Computed properties of IrPt4Ag3 (P3m1)

This crystal was built from IrCo4Ag3 (P3m1; itself made from Co by substitution) by replacing Co by Pt.

Structure relaxed by PBEsol in the program VASP. Also run on that structure: TASK (VASP). Relaxed separately: the machine-learned potential PET-OMat-S.

Computing times, on virtual CPUs of a shared AMD EPYC server
Method | k-points | One run
PBEsol (VASP) | 16×16×2 | 2.8 min on 4 CPUs
TASK (VASP) | 16×16×2 | 10 min on 6 CPUs
r2SCAN (VASP) | 16×16×2 | 16 min on 6 CPUs
PET-OMat-S | n/a | under 1 s on 1 CPU
One run is the wall time to compute the 8-atom cell from scratch, at fixed geometry with those k-points, plus any analysis of its bands, orbitals and charges, which differs between methods.

TASK is a meta-GGA for band gaps, whose exchange depends strongly on the kinetic energy density, with LDA correlation. The density of states is a broadened average over interpolated bands, and can be 20% or more from the value at the Fermi level itself. The spins were started parallel, and another order may lie lower.

The crystal is trigonal (P3m1). Its primitive cell in JSON:
{"lattice_angstrom": [[2.756, 0.0, 0.0], [-1.378, 2.3867, 0.0], [0.0, 0.0, 18.753]], "species": ["Pt", "Pt", "Pt", "Pt", "Ag", "Ag", "Ag", "Ir"], "fractional": [[0.3333, 0.6667, 0.0661], [0.6667, 0.3333, 0.1909], [0.3333, 0.6667, 0.3147], [0.6667, 0.3333, 0.4383], [0.6667, 0.3333, 0.6828], [0.3333, 0.6667, 0.8113], [0.6667, 0.3333, 0.9398], [0.3333, 0.6667, 0.5562]]}

Formation energy (eV/atom): PBEsol gives 0.103, PET-OMat-S gives 0.086
Spin moment per atom (μB): PBEsol gives 0.03, TASK gives 0.26
Volume per atom (Å³): PBEsol gives 15.42, PET-OMat-S gives 16.13
Bulk modulus (GPa): PET-OMat-S gives 172
Density of states at E_F (states/eV per atom): PBEsol gives 1.22, TASK gives 0.85

It has no band gap in PBEsol, and the states at the Fermi level are mainly Pt d and Ir d.

At 0 K, PET-OMat-S finds no imaginary vibration in a supercell of 32 atoms. In PBEsol it is unstable against its elements.